Relaxed structures: HgZn3S4

In HgZn3S4, every Hg atom was replaced by Cd or Pb. Each began in the structure of HgZn3S4, and the atoms and the lattice relaxed within its symmetry.

HgZn3S4 (P-43m), relaxed in r2SCAN (our DFT code):
{"group": "P-43m", "cell": {"a": 5.52}, "sites": [["Hg", "1a", 0, 0, 0], ["S", "4e", 0.2643, 0.2643, 0.2643], ["Zn", "3c", 0, 0.5, 0.5]]}

HgZn3S4 (P-43m), relaxed in PBEsol+D3(BJ) (VASP):
{"group": "P-43m", "cell": {"a": 5.437}, "sites": [["Hg", "1a", 0, 0, 0], ["S", "4e", 0.2645, 0.2645, 0.2645], ["Zn", "3c", 0, 0.5, 0.5]]}

CdZn3S4 (P-43m), relaxed in r2SCAN (our DFT code):
{"group": "P-43m", "cell": {"a": 5.511}, "sites": [["Cd", "1a", 0, 0, 0], ["S", "4e", 0.2626, 0.2626, 0.2626], ["Zn", "3c", 0, 0.5, 0.5]]}

CdZn3S4 (P-43m), relaxed in PBEsol+D3(BJ) (VASP):
{"group": "P-43m", "cell": {"a": 5.426}, "sites": [["Cd", "1a", 0, 0, 0], ["S", "4e", 0.2627, 0.2627, 0.2627], ["Zn", "3c", 0, 0.5, 0.5]]}

PbZn3S4 (P-43m), relaxed in PBEsol (our DFT code):
{"group": "P-43m", "cell": {"a": 5.652}, "sites": [["Pb", "1a", 0, 0, 0], ["S", "4e", 0.2797, 0.2797, 0.2797], ["Zn", "3c", 0, 0.5, 0.5]]}

PbZn3S4 (P-43m), relaxed in PBEsol+D3(BJ) (VASP):
{"group": "P-43m", "cell": {"a": 5.599}, "sites": [["Pb", "1a", 0, 0, 0], ["S", "4e", 0.28, 0.28, 0.28], ["Zn", "3c", 0, 0.5, 0.5]]}

PbZn3S4 (P-43m), held on the lattice of HgZn3S4, relaxed in r2SCAN (our DFT code):
{"group": "P-43m", "cell": {"a": 5.521}, "sites": [["Pb", "1a", 0, 0, 0], ["S", "4e", 0.2805, 0.2805, 0.2805], ["Zn", "3c", 0, 0.5, 0.5]]}

PbZn3S4 (P-43m), held on the lattice of HgZn3S4, relaxed in PBEsol (our DFT code):
{"group": "P-43m", "cell": {"a": 5.483}, "sites": [["Pb", "1a", 0, 0, 0], ["S", "4e", 0.281, 0.281, 0.281], ["Zn", "3c", 0, 0.5, 0.5]]}

PbZn3S4 (P-43m), held on the lattice of HgZn3S4, relaxed in PBEsol+D3(BJ) (VASP):
{"group": "P-43m", "cell": {"a": 5.437}, "sites": [["Pb", "1a", 0, 0, 0], ["S", "4e", 0.2811, 0.2811, 0.2811], ["Zn", "3c", 0, 0.5, 0.5]]}
